Relaxed structures: NaAuI4O12

In NaAuI4O12, one I atom in 8 (site 2 of 4) was replaced by Ti, Ge or Zr. All runs used one cell of 36 atoms, in which the atoms and the lattice relaxed.

NaAuI4O12 (P1), relaxed in HSE06:
36
Lattice="3.278 6.7538 -0.0268 3.2284 -3.9049 -7.6853 -4.9295 2.6746 -7.7651" pbc="T T T"
O -0.428 -0.733 -12.786
O -0.945 2.009 -12.628
Au 2.585 4.303 -11.871
O 1.816 -0.362 -11.186
O -0.624 6.304 -11.239
O 2.217 2.58 -10.983
O 2.327 5.23 -10.154
I -2.11 1.648 -10.063
I 3.608 1.735 -10.037
O -1.259 3.123 -9.499
O 4.459 3.21 -9.473
I -2.04 5.541 -8.967
I 0.4 -1.126 -8.914
O -0.2 0.557 -8.71
O -3.124 1.243 -8.653
O 2.594 1.33 -8.626
Na 0.644 2.633 -7.709
Na 6.362 2.72 -7.683
O -2.91 4.843 -7.556
O 2.808 4.93 -7.529
O 0 5.084 -7.085
O 2.44 -1.582 -7.032
I 3.397 -0.172 -6.471
I 0.957 6.495 -6.524
O -1.135 2.443 -6.009
O 4.583 2.53 -5.982
O -0.614 7.369 -5.955
O 1.826 0.703 -5.902
I -1.91 3.827 -5.199
I 3.808 3.914 -5.173
O 2.062 3.259 -5.074
O 1.544 6.001 -4.916
Au 1.796 1.542 -4.132
O 1.428 -0.181 -3.245
O 1.538 2.468 -2.415
O 2.289 4.549 -0.998

NaAuI4O12 (P1), relaxed in PBEsol:
36
Lattice="3.0359 6.4573 -0.0016 3.232 -3.8796 -7.5727 -4.7876 2.634 -7.5788" pbc="T T T"
Na 1.493 5.193 -15.112
O -0.446 -0.66 -12.496
O -0.879 1.992 -12.296
Au 2.377 4.029 -11.632
O 1.898 -0.503 -10.95
O -0.594 5.983 -10.954
O 2.058 2.257 -10.817
I 3.553 1.442 -9.914
I -1.974 1.47 -9.916
O 2.09 4.876 -9.877
O -1.198 3.013 -9.318
O 4.329 2.985 -9.316
I 0.516 -1.181 -8.732
I -1.976 5.304 -8.736
O -0.168 0.511 -8.508
O -2.999 1.044 -8.468
O 2.529 1.016 -8.466
Na 0.753 2.587 -7.535
O -2.881 4.597 -7.293
O 2.647 4.569 -7.291
O 2.4 -1.612 -6.934
O -0.092 4.874 -6.938
I 3.37 -0.149 -6.382
I 0.879 6.336 -6.386
O 1.707 0.663 -5.867
O -1.186 2.345 -5.935
O 4.342 2.317 -5.932
O -0.785 7.149 -5.871
I -1.866 3.795 -5.086
I 3.662 3.766 -5.084
O 1.85 3.191 -4.921
O 1.416 5.844 -4.721
Au 1.636 1.423 -4.056
O 1.318 -0.349 -3.24
O 1.35 2.27 -2.301
O 2.128 4.363 -0.933

NaAuI4O12 (P1), relaxed in r2SCAN:
36
Lattice="3.1098 6.6029 -0.0425 3.238 -3.8849 -7.7009 -4.7643 2.6758 -7.7129" pbc="T T T"
Na 1.548 5.335 -15.385
O -0.392 -0.662 -12.757
O -0.81 2.059 -12.562
Au 2.482 4.191 -11.877
O 1.907 -0.429 -11.181
O -0.54 6.153 -11.208
O 2.155 2.43 -11.016
I -1.965 1.58 -10.057
I 3.591 1.601 -10.073
O 2.207 5.081 -10.13
O -1.131 3.082 -9.491
O 4.425 3.103 -9.506
I 0.497 -1.157 -8.884
I -1.949 5.425 -8.912
O -0.137 0.525 -8.625
O -2.989 1.188 -8.631
O 2.567 1.209 -8.647
Na 0.757 2.638 -7.657
O -2.833 4.676 -7.513
O 2.723 4.697 -7.529
O -0.009 4.992 -7.059
O 2.437 -1.59 -7.032
I 3.381 -0.14 -6.484
I 0.934 6.442 -6.511
O 1.751 0.692 -5.954
O -1.118 2.412 -6.017
O 4.438 2.433 -6.033
O -0.695 7.274 -5.981
I -1.84 3.826 -5.176
I 3.716 3.847 -5.192
O 1.927 3.244 -5.072
O 1.508 5.965 -4.877
Au 1.69 1.494 -4.149
O 1.363 -0.266 -3.287
O 1.415 2.384 -2.402
O 2.181 4.431 -0.939

Ti substituting for I (site 2 of 4) in NaAuI4O12 (P1), 1 in 8, spin-polarized, relaxed in HSE06:
36
Lattice="3.3283 6.7614 0.3117 2.8419 -4.1009 -7.4204 -5.2625 2.4133 -7.6869" pbc="T T T"
O -0.899 -1.192 -12.67
O -1.755 1.473 -11.734
Au 2.143 3.913 -11.296
O 1.851 2.294 -10.215
Ti -2.355 1.641 -9.745
O 2.023 4.91 -9.604
O -0.463 0.642 -9.417
I 3.363 1.473 -9.358
O -1.702 3.122 -9.152
I 0.108 -1.025 -9.069
I -2.368 5.282 -8.693
O 4.024 2.962 -8.625
O -3.075 0.565 -8.357
O 2.237 0.839 -8.101
Na 0.357 2.648 -7.982
O -0.734 -1.199 -7.445
O -3.083 4.631 -7.152
Na 6.016 2.428 -7.12
O -0.092 4.889 -6.878
O 2.151 -2.002 -6.283
I 0.721 6.386 -6.338
O -1.237 2.27 -6.196
I 2.944 -0.511 -5.726
O -0.891 7.086 -5.592
O 4.067 2.158 -5.51
O 1.339 0.29 -5.252
I -2.001 3.577 -5.284
I 3.288 3.658 -4.93
O 1.548 3.011 -4.749
O 1.382 5.864 -4.707
Au 1.381 1.383 -3.613
O -1.582 3.002 -3.586
O 3.793 3.631 -3.218
O 1.248 -0.219 -2.52
O 1.352 2.491 -1.987
O 2.239 4.568 -0.722

Ti substituting for I (site 2 of 4) in NaAuI4O12 (P1), 1 in 8, spin-polarized, relaxed in PBEsol:
36
Lattice="3.1008 6.515 0.2584 2.9464 -4.0447 -7.3338 -5.0075 2.4244 -7.4523" pbc="T T T"
O -0.823 -1.104 -12.348
O -1.463 1.547 -11.54
Au 2.078 3.694 -11.095
O 1.384 -1.12 -10.687
O -1.151 5.75 -10.55
O 1.852 2.007 -10.107
Ti -2.156 1.57 -9.604
I 3.48 1.259 -9.306
O 1.916 4.589 -9.346
O -0.331 0.594 -9.166
I 0.322 -1.082 -8.853
O -1.541 3.086 -8.914
O 4.102 2.818 -8.631
I -2.105 5.122 -8.467
O 2.318 0.645 -7.979
O 0.19 7.048 -7.967
Na 0.54 2.521 -7.737
Na -1.909 8.876 -7.178
O -2.987 4.45 -6.928
O 2.509 5.275 -6.899
O -0.127 4.651 -6.661
O 2.211 -1.904 -6.385
I 0.729 6.2 -6.178
O -1.258 2.174 -5.974
I 3.045 -0.394 -5.824
O 3.961 2.169 -5.598
O -0.975 6.877 -5.519
O 1.364 0.363 -5.373
I -1.983 3.582 -5.118
I 3.298 3.664 -4.812
O 1.496 3.057 -4.669
O 1.361 5.736 -4.483
Au 1.352 1.35 -3.664
O 1.198 -0.326 -2.67
O 1.285 2.376 -1.978
O 2.148 4.43 -0.701

Ti substituting for I (site 2 of 4) in NaAuI4O12 (P1), 1 in 8, spin-polarized, relaxed in r2SCAN:
36
Lattice="3.1383 6.6195 0.206 2.9574 -4.035 -7.4322 -4.9653 2.4786 -7.561" pbc="T T T"
Na 1.068 4.946 -14.71
O -0.696 -1.069 -12.551
O -1.438 1.589 -11.7
Au 2.181 3.842 -11.323
O -1.061 5.933 -10.768
O 1.916 2.166 -10.305
Ti -2.153 1.637 -9.732
O 2.018 4.765 -9.578
I 3.479 1.393 -9.434
O -0.295 0.65 -9.331
O -1.518 3.128 -9.068
I 0.331 -1.009 -8.971
O 4.118 2.919 -8.736
I -2.12 5.231 -8.59
O -2.898 0.611 -8.32
O 2.333 0.802 -8.136
Na 0.533 2.622 -7.898
O -2.921 4.556 -7.075
O 2.621 5.448 -7.115
O -0.016 4.801 -6.848
O 2.248 -1.888 -6.455
I 0.774 6.347 -6.351
O -1.145 2.261 -6.099
I 3.05 -0.401 -5.85
O -0.9 7.012 -5.661
O 4.039 2.218 -5.644
O 1.397 0.386 -5.431
I -1.878 3.599 -5.173
I 3.34 3.702 -4.903
O 1.557 3.104 -4.742
O 1.416 5.889 -4.688
Au 1.358 1.392 -3.72
O -1.455 2.965 -3.474
O 1.175 -0.284 -2.723
O 1.277 2.428 -2.032
O 2.158 4.476 -0.726

Ge substituting for I (site 2 of 4) in NaAuI4O12 (P1), 1 in 8, spin-polarized, relaxed in HSE06:
36
Lattice="3.3767 6.7105 0.1599 3.0767 -3.979 -7.9061 -4.8066 2.3094 -7.8063" pbc="T T T"
O -0.582 -1.113 -13.197
O -0.6 1.502 -12.866
Au 2.514 3.93 -12
O 1.439 -0.84 -11.394
O -0.546 5.631 -11.311
O 2.186 2.251 -11.066
O -2.954 1.861 -10.912
O 2.262 4.847 -10.257
I 3.599 1.478 -10.034
O -0.349 0.626 -9.795
Ge -1.861 1.636 -9.584
I 0.252 -1.091 -9.477
O 4.306 3 -9.388
O -1.064 3.067 -9.046
I -1.801 5.063 -8.946
O 2.43 1.001 -8.759
O -2.872 0.76 -8.412
Na 6.149 2.56 -7.668
O 2.819 5.447 -7.695
Na 0.791 2.583 -7.46
O -2.712 4.489 -7.482
O 0.222 4.89 -7.093
O 2.394 -1.813 -7.047
I 3.358 -0.381 -6.573
I 1.049 6.368 -6.548
O 4.46 2.338 -6.07
O -1.104 2.206 -6.002
O 1.84 0.424 -5.787
O -0.564 7.031 -5.838
I -1.949 3.583 -5.238
I 3.75 3.698 -5.162
O 2.002 3.015 -5.054
O 1.788 5.846 -4.979
Au 1.927 1.287 -4.033
O 1.664 2.255 -2.328
O 2.23 4.463 -0.992

Ge substituting for I (site 2 of 4) in NaAuI4O12 (P1), 1 in 8, spin-polarized, relaxed in PBEsol:
36
Lattice="3.0962 6.4922 0.1304 3.0455 -3.9309 -7.7457 -4.6594 2.389 -7.6639" pbc="T T T"
O -0.682 -0.941 -12.787
O -0.542 1.652 -12.6
Au 2.237 3.792 -11.733
O 1.508 -0.883 -11.13
O -0.56 5.523 -11.043
O 1.998 2.027 -10.927
I 3.511 1.283 -9.949
O 2.019 4.587 -9.917
O -0.294 0.66 -9.79
Ge -1.839 1.599 -9.529
I 0.387 -1.022 -9.287
O 4.165 2.833 -9.274
O -1.009 3.039 -8.962
I -1.723 4.989 -8.787
O 2.297 0.756 -8.651
O 0.265 7.259 -8.197
O -0.41 -0.999 -7.568
Na 5.979 2.465 -7.538
Na 0.795 2.492 -7.326
O -2.71 4.405 -7.298
O 2.305 -1.789 -6.933
O 0.095 4.751 -6.921
I 3.298 -0.32 -6.512
I 0.923 6.29 -6.395
O -1.206 2.209 -5.951
O 4.147 2.302 -6.033
O 1.702 0.5 -5.803
O -0.794 6.935 -5.774
I -1.962 3.66 -5.142
I 3.57 3.686 -5.022
O 1.755 3.057 -4.878
O 1.614 5.744 -4.779
Au 1.74 1.259 -3.996
O 1.7 -0.551 -3.196
O 1.471 2.103 -2.228
O 2.085 4.331 -0.964

Ge substituting for I (site 2 of 4) in NaAuI4O12 (P1), 1 in 8, spin-polarized, relaxed in r2SCAN:
36
Lattice="3.1119 6.5732 0.1089 3.0535 -3.9485 -7.8556 -4.6149 2.4136 -7.7573" pbc="T T T"
O -0.585 -0.934 -12.947
O -0.541 1.728 -12.758
Au 2.311 3.865 -11.921
O 1.593 -0.854 -11.309
O -0.433 5.536 -11.261
O 2.07 2.089 -11.125
I 3.513 1.33 -10.076
O 2.098 4.631 -10.079
O -0.324 0.627 -9.987
Ge -1.809 1.633 -9.65
I 0.381 -0.999 -9.417
O 4.216 2.854 -9.432
O -0.982 3.043 -9.065
I -1.723 5.024 -8.886
O 2.295 0.883 -8.787
O -2.788 0.794 -8.437
O -0.381 -0.979 -7.735
Na 5.962 2.523 -7.669
Na 0.823 2.562 -7.409
O -2.653 4.443 -7.413
O 2.321 -1.779 -6.992
O 0.176 4.849 -7.018
I 3.27 -0.303 -6.563
I 0.949 6.396 -6.519
O 4.151 2.361 -6.162
O -1.119 2.266 -6.012
O 1.699 0.535 -5.869
O -0.728 7.06 -5.883
I -1.884 3.666 -5.171
I 3.599 3.7 -5.095
O 1.797 3.091 -4.921
O 1.664 5.901 -4.924
Au 1.736 1.275 -4.039
O 1.686 -0.536 -3.212
O 1.471 2.115 -2.261
O 2.09 4.336 -0.981

Zr substituting for I (site 2 of 4) in NaAuI4O12 (P1), 1 in 8, spin-polarized, relaxed in HSE06:
36
Lattice="3.1984 6.5011 0.0393 3.2728 -3.8941 -7.6112 -4.8729 2.5258 -7.5702" pbc="T T T"
O -0.341 -0.93 -12.656
O -1.076 1.918 -11.999
Au 2.601 3.814 -11.677
O 1.849 -0.917 -11.056
O 0.03 6.208 -11.043
O 2.343 2.107 -10.754
Zr -2.117 1.442 -10.05
O 2.362 4.659 -9.922
I 3.817 1.341 -9.702
O -0.13 0.633 -9.407
O 4.46 2.891 -9.074
O -1.579 3.122 -9.14
I 0.527 -1.021 -9.036
I -2.088 5.037 -8.675
O 2.626 0.872 -8.413
O 0.307 7.071 -8.333
Na 0.595 2.522 -7.898
Na 6.269 2.496 -7.395
O 2.852 5.275 -7.423
O -2.87 4.508 -7.142
O 0.104 4.688 -7.014
O 2.487 -1.585 -6.64
I 0.865 6.256 -6.596
I 3.387 -0.125 -6.14
O -1.116 2.247 -6.058
O -0.742 6.954 -5.884
O 1.87 0.885 -5.78
O 4.397 2.452 -5.819
I -1.849 3.557 -5.109
I 3.895 3.934 -4.962
O 1.574 5.886 -4.97
O 2.239 3.378 -4.354
Au 1.623 1.523 -3.923
O 1.166 -0.266 -3.35
O 1.247 2.208 -2.126
O 2.083 4.316 -0.879

Zr substituting for I (site 2 of 4) in NaAuI4O12 (P1), 1 in 8, spin-polarized, relaxed in PBEsol:
36
Lattice="2.9811 6.3257 0.059 3.2027 -3.8861 -7.4415 -4.8349 2.5757 -7.4572" pbc="T T T"
Na 1.29 5.02 -14.716
O -0.514 -0.817 -12.293
O -1.096 1.967 -11.805
Au 2.262 3.701 -11.37
O 1.776 -0.955 -10.777
O -0.183 6 -10.82
O 2.061 1.945 -10.515
Zr -2.092 1.397 -9.917
I 3.693 1.216 -9.588
O 2.043 4.449 -9.558
O -0.158 0.632 -9.235
O -1.572 3.105 -8.988
O 4.285 2.807 -8.949
I 0.548 -1.023 -8.824
I -2.075 4.998 -8.533
O 2.489 0.718 -8.235
O 0.106 6.904 -8.179
Na 0.668 2.567 -7.913
O 2.629 5.175 -7.123
O -2.936 4.497 -6.977
O -0.092 4.576 -6.808
O 2.406 -1.639 -6.547
I 0.71 6.177 -6.384
I 3.302 -0.111 -6.09
O -1.257 2.203 -5.975
O 4.115 2.337 -5.788
O -0.979 6.885 -5.765
O 1.673 0.793 -5.714
I -1.898 3.601 -5.019
I 3.658 3.845 -4.877
O 1.335 5.773 -4.701
O 1.928 3.291 -4.31
Au 1.459 1.414 -3.848
O 1.07 -0.414 -3.292
O 1.132 2.094 -2.027
O 2.01 4.28 -0.896

Zr substituting for I (site 2 of 4) in NaAuI4O12 (P1), 1 in 8, spin-polarized, relaxed in r2SCAN:
36
Lattice="3.0632 6.4557 0.0424 3.1761 -3.8913 -7.5576 -4.7974 2.5688 -7.5691" pbc="T T T"
Na 1.344 5.074 -14.91
O -0.439 -0.866 -12.567
O -1.101 1.931 -11.976
Au 2.376 3.81 -11.584
O 1.819 -0.93 -11.015
O -0.132 6.15 -10.992
O 2.142 2.088 -10.657
Zr -2.111 1.443 -10.034
O 2.16 4.632 -9.797
I 3.71 1.333 -9.675
O -0.141 0.655 -9.377
O -1.552 3.145 -9.137
I 0.535 -0.999 -8.984
O 4.326 2.897 -9.027
I -2.048 5.054 -8.685
O 2.512 0.845 -8.363
O 0.188 7.067 -8.295
Na 0.619 2.562 -7.953
O 2.743 5.289 -7.328
O -2.856 4.531 -7.142
O 0.046 4.679 -6.961
O 2.421 -1.622 -6.653
I 0.788 6.274 -6.534
I 3.292 -0.134 -6.133
O -1.131 2.265 -6.09
O -0.87 6.949 -5.857
O 1.7 0.802 -5.769
O 4.209 2.414 -5.821
I -1.823 3.598 -5.112
I 3.699 3.903 -4.952
O 1.467 5.91 -4.88
O 1.987 3.352 -4.427
Au 1.471 1.479 -3.91
O 1.051 -0.32 -3.289
O 1.157 2.201 -2.098
O 2.048 4.33 -0.892
